Crystal record: AgMnSi (F-43m)

AgMnSi was derived from AuMnSn (F-43m) by replacing Sn by Si, then replacing Au by Ag.

How was it computed?
VASP relaxed the cell in PBE, with PBE PAW potentials (Si, Mn_pv, Ag), a 500 eV cutoff, Gaussian smearing of 0.1 eV. A copy was also relaxed with the machine-learned potential SevenNet-l3i5 and PBEsol (Quantum ESPRESSO).

Computing times, on virtual CPUs of a shared server
Method | k-points | One run
PBE (VASP) | 11×11×11 | not given
PBEsol (Quantum ESPRESSO) | 11×11×11 | 64 s on 2 CPUs
r2SCAN (VASP) | 11×11×11 | not given
SevenNet-l3i5 | n/a | under 1 s on 1 CPU
One run is the wall time to compute the 3-atom cell from scratch, at fixed geometry with those k-points, plus any analysis of its bands, orbitals and charges, which differs between methods.

A machine-learned potential finds that this structure, once disturbed, distorts and gains at least 81 meV per atom. The density of states is a broadened average over interpolated bands, and can be 20% or more from the value at the Fermi level itself. The formation energy's elemental references include antiferromagnetic fcc Mn. The Fermi velocity is from interpolated bands, which at times puts it 10 to 20% too low. Bulk AgMnSi was computed with parallel spins. At its relaxed geometry under PBE, the lower of two antiparallel starts ends about 120 meV per magnetic atom higher, and no other order was tried.

Where are the atoms?
The crystal is cubic (F-43m). Its primitive cell in fractional coordinates:
a, b, c = 4.248, 4.248, 4.248 Å; α, β, γ = 60°, 60°, 60°
Mn 0.5 0.5 0.5
Si 0 0 0
Ag 0.25 0.25 0.25

What is known of its stability?
At 0 K, PBE finds almost no stiffness against one strain, though PBE in the program GPAW finds no imaginary vibration at the zone centre. In PBE it is unstable against its elements.

What does the calculation predict?
Property | PBE | SevenNet-l3i5 | PBEsol
Formation energy (eV/atom) | 0.372 | 0.305 | n/a
Spin moment per atom (μB) | 1.34 | n/a | 1.33
Volume per atom (Å³) | 18.07 | 18.08 | 17.26
Density of states at E_F (states/eV per atom) | 0.24 | n/a | 0.24
Highest phonon at Γ (cm⁻¹) | 233 | 185 | n/a
Mean Fermi velocity (10⁵ m/s) | 8.7 | n/a | 8.8

It has no band gap in PBE.